Relaxed structures: NiFe

Biaxial strain was applied to NiFe in the (0001) plane. Positive strain is tensile. Indices refer to the conventional cell of the ordered crystal (R-3m). On the cubic axes of the simpler crystal in which Fe and Ni aren't told apart, (0001) is of the type {111}. The atoms and the rest of the lattice relaxed, so that the only stress is the imposed one.

NiFe (R-3m), +0.5% biaxial strain in the (0001) plane, spin-polarized, relaxed in PBEsol (VASP):
{"group": "R-3m", "cell": {"a": 2.481, "c": 12.175}, "sites": [["Fe", "3b", 0, 0, 0.5], ["Ni", "3a", 0, 0, 0]]}

NiFe (R-3m), +1% biaxial strain in the (0001) plane, spin-polarized, relaxed in PBEsol (VASP):
{"group": "R-3m", "cell": {"a": 2.494, "c": 12.144}, "sites": [["Fe", "3b", 0, 0, 0.5], ["Ni", "3a", 0, 0, 0]]}

NiFe (R-3m), +1.5% biaxial strain in the (0001) plane, spin-polarized, relaxed in PBEsol (VASP):
{"group": "R-3m", "cell": {"a": 2.506, "c": 12.112}, "sites": [["Fe", "3b", 0, 0, 0.5], ["Ni", "3a", 0, 0, 0]]}

NiFe (R-3m), +1.5% biaxial strain in the (0001) plane, other dimensions held, spin-polarized, relaxed in PBEsol (VASP):
{"group": "R-3m", "cell": {"a": 2.506, "c": 12.206}, "sites": [["Fe", "3b", 0, 0, 0.5], ["Ni", "3a", 0, 0, 0]]}
